Relaxed structures: InAlO3

In InAlO3, every In atom was replaced by Sc, Ga, Y or Lu. Each began in the structure of InAlO3, and the atoms and the lattice relaxed within its symmetry.

LuAlO3 (R32), held on the lattice of InAlO3, relaxed in PBE (VASP):
{"group": "R32", "cell": {"a": 5.24, "c": 13.762}, "sites": [["Al", "6c", 0, 0, 0.1022], ["Lu", "6c", 0, 0, 0.3916], ["O", "9d", 0, 0.7295, 0], ["O", "9e", 0, 0.3366, 0.5]]}
